Pb4Sn3Se7 (R3m)

This crystal was modelled from Pb4Sn3Se7 (R-3m; itself made from PbSe by substitution) by rearranging the Sn and Pb atoms into a pattern of space group R3m.

We optimised the atoms and lattice with plane-wave LDA in VASP, keeping the symmetry. For comparison we relaxed it with the machine-learned potential MACE-MPA-0.

Computing times, on virtual CPUs of a shared server
Method | k-points | One run
LDA (VASP) | 6×6×6 | 2.8 min on 8 CPUs
r2SCAN (VASP) | 6×6×6 | 28 min on 2 CPUs
MACE-MPA-0 | n/a | under 1 s on 1 CPU
One run is the wall time to compute the 14-atom cell from scratch, at fixed geometry with those k-points, plus any analysis of its bands, orbitals and charges, which differs between methods.

The crystal is trigonal (R3m). Its primitive cell in extended XYZ format, in Å:
14
Lattice="4.2283 -0.0005 0.0015 2.1146 3.6615 0.0008 -2.123 -1.2203 24.1834" pbc="T T T"
Se 2.108 1.22 17.459
Se -0.007 0 20.792
Se 4.22 2.441 24.129
Se 4.227 2.441 3.5
Se 2.112 1.22 6.829
Se -0.004 0 10.373
Se 4.224 2.441 13.914
Sn 4.222 2.441 19.118
Sn -0.002 0 5.17
Sn 2.106 1.22 22.463
Pb 2.11 1.22 12.142
Pb -0.006 0 15.671
Pb 2.114 1.22 1.727
Pb 4.226 2.441 8.611

Sn has 6 Se at 2.95 to 2.96 Å; Pb has 6 Se at 3.01 to 3.03 Å.

Property | Method and value
Formation energy (eV/atom) | LDA gives −0.490, MACE-MPA-0 gives −0.515
Volume per atom (Å³) | LDA gives 26.75, MACE-MPA-0 gives 29.09
Bulk modulus (GPa) | MACE-MPA-0 gives 45

It has no band gap in LDA.

At 0 K, MACE-MPA-0 finds no imaginary vibration in a supercell of 56 atoms.